Monoclinic Os2Al3Ga from first principles

This crystal was built from RuAl2 (Fddd) by replacing 25% of the Al by Ga in an ordered pattern, then replacing Ru by Os.

How was it computed?
r2SCAN: meta-GGA DFT (VASP), gave the structure
HSE06: hybrid DFT (VASP), at the r2SCAN geometry
PBEsol: plane-wave DFT (GPAW), relaxed for itself
PET-OMat-S: machine-learned potential, relaxed for itself

Computing times, on virtual CPUs of a shared Intel Xeon server
Method | k-points | One run
r2SCAN (VASP) | 7×7×7 | not given
r2SCAN (GPAW) | 7×7×7 | 3.3 min on 8 CPUs
PBEsol (GPAW) | 7×7×7 | 2 min on 6 CPUs
TPSS (VASP) | 7×7×7 | not given
B1WC (VASP) | 4×4×4 | not given
HSE06 (VASP) | 4×4×4 | not given
PET-OMat-S | n/a | under 1 s on 1 CPU
One run is the wall time to compute the 6-atom cell from scratch, at fixed geometry with those k-points, plus any analysis of its bands, orbitals and charges, which differs between methods.

Spin-orbit coupling is left out of the properties listed below, though the crystal holds Os.

Where are the atoms?
The crystal is monoclinic (C2). Its primitive cell in extended XYZ format, in Å:
6
Lattice="-0.0102 4.0309 4.408 2.331 0 4.4025 2.3412 4.0309 -0.0055" pbc="T T T"
Ga 1.165 0.669 2.201
Al 2.331 1.365 4.403
Al 1.165 3.378 2.201
Al 2.331 6.698 4.403
Os 3.496 6.044 6.604
Os 2.331 4.015 4.403

What does the calculation predict?
Band gap (eV): r2SCAN gives 0.57, HSE06 gives 1.02, PBEsol gives 0.46
Formation energy (eV/atom): r2SCAN gives −0.547, PBEsol gives −0.443, PET-OMat-S gives −0.437
Volume per atom (Å³): r2SCAN gives 13.87, PBEsol gives 13.90, PET-OMat-S gives 14.27
Bulk modulus (GPa): r2SCAN gives 209, PBEsol gives 203, PET-OMat-S gives 182
Harmonic-mean electron mass (m_e): r2SCAN gives 0.547
Harmonic-mean hole mass (m_e): r2SCAN gives 0.19

In r2SCAN the gap is indirect; the valence edge is mainly Os p and Al p; the conduction edge is mainly Os d.

What is known of its stability?
At 0 K, PBEsol finds no imaginary vibration at the zone centre.